Computed properties of GaAsO4 (C2/m)

GaAsO4 was built from GaVO4 (C2/m) by replacing V by As.

How was it computed?
VASP relaxed the cell in r2SCAN, with PBE PAW potentials (O, Ga_d, As), a 520 eV cutoff, Gaussian smearing of 0.02 eV. That geometry also served for the hybrid HSE06 (VASP). A copy was also relaxed with PBEsol (VASP).

Computing times, on virtual CPUs of a shared Intel Xeon server
Method | k-points | One run
r2SCAN (VASP) | 8×8×4 | 3.5 min on 4 CPUs
PBEsol (VASP) | 8×8×4 | 4.6 min on 1 CPU
HSE06 (VASP) | 4×4×2 | 7.4 min on 16 CPUs
RPA@r2SCAN (VASP) | n/a | 97 min on 16 CPUs
One run is the wall time to compute the 12-atom cell from scratch, at fixed geometry with those k-points, plus any analysis of its bands, orbitals and charges, which differs between methods. The RPA's time for a cell covers about twenty starts of its program, on the primitive cell and several k-meshes, which count as one run.

What does the calculation predict?
Property | Method and value
Band gap (eV) | r2SCAN gives 1.94, HSE06 gives 3.20, PBEsol gives 1.14
Formation energy (eV/atom) | r2SCAN gives −1.547, PBEsol gives −1.463
Volume per atom (Å³) | r2SCAN gives 10.96, PBEsol gives 11.09
Harmonic-mean electron mass (m_e) | r2SCAN gives 0.261, PBEsol gives 0.228

In r2SCAN the gap is indirect; the valence edge is mainly O p; the conduction edge is mainly As s, O s and Ga s.

What has been measured?
A sample of this composition has been made, with a cell that fits P3121 (quoted by Labéguerie et al., 2010).

What is known of its stability?
At 0 K, the machine-learned potential CHGNet 0.3.0+D3(BJ) finds no imaginary vibration at the zone centre. The RPA's numerical error is about 5 meV per atom in a crystal with a clear gap and 15 in one without, or at times three times that, so it doesn't resolve smaller differences. In RPA@r2SCAN (VASP), at the r2SCAN geometry, this crystal's formation energy from the elements is −1.614 eV/atom.

Where are the atoms?
{"space_group": "C2/m (No. 12)", "abc_angstrom": [11.513, 3.665, 6.5], "angles": [90, 106.44, 90], "sites": [["O", "4i", 0.062, 0, 0.3874], ["O", "4i", 0.8883, 0, 0.0388], ["O", "4i", 0.2626, 0, 0.6901], ["O", "4i", 0.37, 0, 0.3135], ["As", "4i", 0.1033, 0, 0.6965], ["Ga", "4i", 0.1878, 0, 0.2449]]}

Ga has 5 O at 1.80 to 2.02 Å; As has 6 O at 1.70 to 1.93 Å.